Relaxed structures: TiPtGe

In TiPtGe, one Pt atom in 8 was replaced by Ca or Re. All runs used one cell of 24 atoms, in which the atoms and the lattice relaxed.

TiPtGe (F-43m), relaxed in MS0 (VASP):
{"group": "F-43m", "cell": {"a": 5.928}, "sites": [["Ge", "4b", 0, 0, 0.5], ["Pt", "4d", 0.25, 0.25, 0.75], ["Ti", "4a", 0, 0, 0]]}

Re substituting for Pt in TiPtGe (F-43m), 1 in 8, relaxed in r2SCAN (VASP):
{"group": "F-43m", "cell": {"a": 11.927}, "sites": [["Ge", "16e", 0.1255, 0.1255, 0.3745], ["Ge", "16e", 0.1282, 0.1282, 0.8718], ["Pt", "4c", 0.25, 0.25, 0.25], ["Pt", "24f", 0, 0, 0.2486], ["Re", "4d", 0.25, 0.25, 0.75], ["Ti", "16e", 0.1244, 0.1244, 0.6244], ["Ti", "16e", 0.125, 0.125, 0.125]]}

Re substituting for Pt in TiPtGe (F-43m), 1 in 8, relaxed in PBEsol (Quantum ESPRESSO):
{"group": "F-43m", "cell": {"a": 11.853}, "sites": [["Ge", "16e", 0.1253, 0.1253, 0.3747], ["Ge", "16e", 0.1276, 0.1276, 0.8724], ["Pt", "4c", 0.25, 0.25, 0.25], ["Pt", "24f", 0, 0, 0.2487], ["Re", "4d", 0.25, 0.25, 0.75], ["Ti", "16e", 0.1245, 0.1245, 0.6245], ["Ti", "16e", 0.125, 0.125, 0.125]]}

Re substituting for Pt in TiPtGe (F-43m), 1 in 8, relaxed in MS0 (VASP):
{"group": "F-43m", "cell": {"a": 11.872}, "sites": [["Ge", "16e", 0.1251, 0.1251, 0.3749], ["Ge", "16e", 0.1271, 0.1271, 0.8729], ["Pt", "4c", 0.25, 0.25, 0.25], ["Pt", "24f", 0, 0, 0.2488], ["Re", "4d", 0.25, 0.25, 0.75], ["Ti", "16e", 0.1247, 0.1247, 0.6247], ["Ti", "16e", 0.1252, 0.1252, 0.1252]]}
